Relaxed structures: InAl4N5

Biaxial strain was applied to InAl4N5 in the (0001) plane. Positive strain is tensile. Indices refer to the conventional cell of the ordered crystal (R-3m). The atoms and the rest of the lattice relaxed, so that the only stress is the imposed one.

InAl4N5 (R-3m), -1.6% biaxial strain in the (0001) plane, relaxed in r2SCAN (VASP):
{"group": "R-3m", "cell": {"a": 2.894, "c": 36.551}, "sites": [["Al", "6c", 0, 0, 0.0955], ["Al", "6c", 0, 0, 0.3015], ["In", "3b", 0, 0, 0.5], ["N", "3a", 0, 0, 0], ["N", "6c", 0, 0, 0.2075], ["N", "6c", 0, 0, 0.3969]]}

InAl4N5 (R-3m), -1.6% biaxial strain in the (0001) plane, relaxed in PBEsol (VASP):
{"group": "R-3m", "cell": {"a": 2.899, "c": 36.602}, "sites": [["Al", "6c", 0, 0, 0.0956], ["Al", "6c", 0, 0, 0.3015], ["In", "3b", 0, 0, 0.5], ["N", "3a", 0, 0, 0], ["N", "6c", 0, 0, 0.2074], ["N", "6c", 0, 0, 0.397]]}

InAl4N5 (R-3m), -0.8% biaxial strain in the (0001) plane, relaxed in r2SCAN (VASP):
{"group": "R-3m", "cell": {"a": 2.918, "c": 36.481}, "sites": [["Al", "6c", 0, 0, 0.0955], ["Al", "6c", 0, 0, 0.3015], ["In", "3b", 0, 0, 0.5], ["N", "3a", 0, 0, 0], ["N", "6c", 0, 0, 0.2074], ["N", "6c", 0, 0, 0.3969]]}

InAl4N5 (R-3m), -0.8% biaxial strain in the (0001) plane, relaxed in PBEsol (VASP):
{"group": "R-3m", "cell": {"a": 2.922, "c": 36.525}, "sites": [["Al", "6c", 0, 0, 0.0957], ["Al", "6c", 0, 0, 0.3015], ["In", "3b", 0, 0, 0.5], ["N", "3a", 0, 0, 0], ["N", "6c", 0, 0, 0.2073], ["N", "6c", 0, 0, 0.397]]}

InAl4N5 (R-3m), +0.8% biaxial strain in the (0001) plane, relaxed in r2SCAN (VASP):
{"group": "R-3m", "cell": {"a": 2.965, "c": 36.342}, "sites": [["Al", "6c", 0, 0, 0.0957], ["Al", "6c", 0, 0, 0.3015], ["In", "3b", 0, 0, 0.5], ["N", "3a", 0, 0, 0], ["N", "6c", 0, 0, 0.2072], ["N", "6c", 0, 0, 0.397]]}

InAl4N5 (R-3m), +0.8% biaxial strain in the (0001) plane, relaxed in PBEsol (VASP):
{"group": "R-3m", "cell": {"a": 2.969, "c": 36.372}, "sites": [["Al", "6c", 0, 0, 0.0958], ["Al", "6c", 0, 0, 0.3014], ["In", "3b", 0, 0, 0.5], ["N", "3a", 0, 0, 0], ["N", "6c", 0, 0, 0.2071], ["N", "6c", 0, 0, 0.3971]]}

InAl4N5 (R-3m), +1.6% biaxial strain in the (0001) plane, relaxed in r2SCAN (VASP):
{"group": "R-3m", "cell": {"a": 2.989, "c": 36.273}, "sites": [["Al", "6c", 0, 0, 0.0957], ["Al", "6c", 0, 0, 0.3014], ["In", "3b", 0, 0, 0.5], ["N", "3a", 0, 0, 0], ["N", "6c", 0, 0, 0.2071], ["N", "6c", 0, 0, 0.3971]]}

InAl4N5 (R-3m), +1.6% biaxial strain in the (0001) plane, relaxed in PBEsol (VASP):
{"group": "R-3m", "cell": {"a": 2.993, "c": 36.297}, "sites": [["Al", "6c", 0, 0, 0.0959], ["Al", "6c", 0, 0, 0.3014], ["In", "3b", 0, 0, 0.5], ["N", "3a", 0, 0, 0], ["N", "6c", 0, 0, 0.207], ["N", "6c", 0, 0, 0.3972]]}

InAl4N5 (R-3m), +1.6% biaxial strain in the (0001) plane, other dimensions held, relaxed in r2SCAN (VASP):
{"group": "R-3m", "cell": {"a": 2.989, "c": 36.411}, "sites": [["Al", "6c", 0, 0, 0.0957], ["Al", "6c", 0, 0, 0.3014], ["In", "3b", 0, 0, 0.5], ["N", "3a", 0, 0, 0], ["N", "6c", 0, 0, 0.2071], ["N", "6c", 0, 0, 0.3971]]}

InAl4N5 (R-3m), +1.6% biaxial strain in the (0001) plane, other dimensions held, relaxed in PBEsol (VASP):
{"group": "R-3m", "cell": {"a": 2.993, "c": 36.448}, "sites": [["Al", "6c", 0, 0, 0.0959], ["Al", "6c", 0, 0, 0.3014], ["In", "3b", 0, 0, 0.5], ["N", "3a", 0, 0, 0], ["N", "6c", 0, 0, 0.207], ["N", "6c", 0, 0, 0.3971]]}
